Sn4GeC3 (P-43m)

Sn4GeC3 was built from SiC (F-43m) by replacing Si by Sn, then replacing 25% of the C by Ge in an ordered pattern.

How was it computed?
The geometry is from PBE (GPAW, 550 eV cutoff) under symmetry constraints. Values from the machine-learned potential PET-OMAD-S follow a separate relaxation.

Computing times, on virtual CPUs of a shared server
Method | k-points | One run
PBE (GPAW) | 8×8×8 | 4.5 min on 2 CPUs
PET-OMAD-S | n/a | under 1 s on 1 CPU
One run is the wall time to compute the 8-atom cell from scratch, at fixed geometry with those k-points, plus any analysis of its bands, orbitals and charges, which differs between methods.

The formation energy's elemental references include diamond-cubic C.

Where are the atoms?
The crystal is cubic (P-43m). Its primitive cell in extended XYZ format, in Å:
8
Lattice="0 -5.3666 0 -5.3666 0 0 0 0 -5.3666" pbc="T T T"
Ge 0 0 0
C -2.683 0 -2.683
C 0 -2.683 -2.683
C -2.683 -2.683 0
Sn -1.444 -1.444 -1.444
Sn -3.922 -1.444 -3.922
Sn -1.444 -3.922 -3.922
Sn -3.922 -3.922 -1.444

Sn has 3 C at 2.27 and 1 Ge at 2.50 Å.

What does the calculation predict?
Property | Method and value
Formation energy (eV/atom) | PBE gives 0.782, PET-OMAD-S gives 0.762
Volume per atom (Å³) | PBE gives 19.32, PET-OMAD-S gives 18.72
Bulk modulus (GPa) | PET-OMAD-S gives 99

It has no band gap in PBE.

What is known of its stability?
At 0 K, PET-OMAD-S finds no imaginary vibration in a supercell of 64 atoms. In PBE it is unstable against its elements.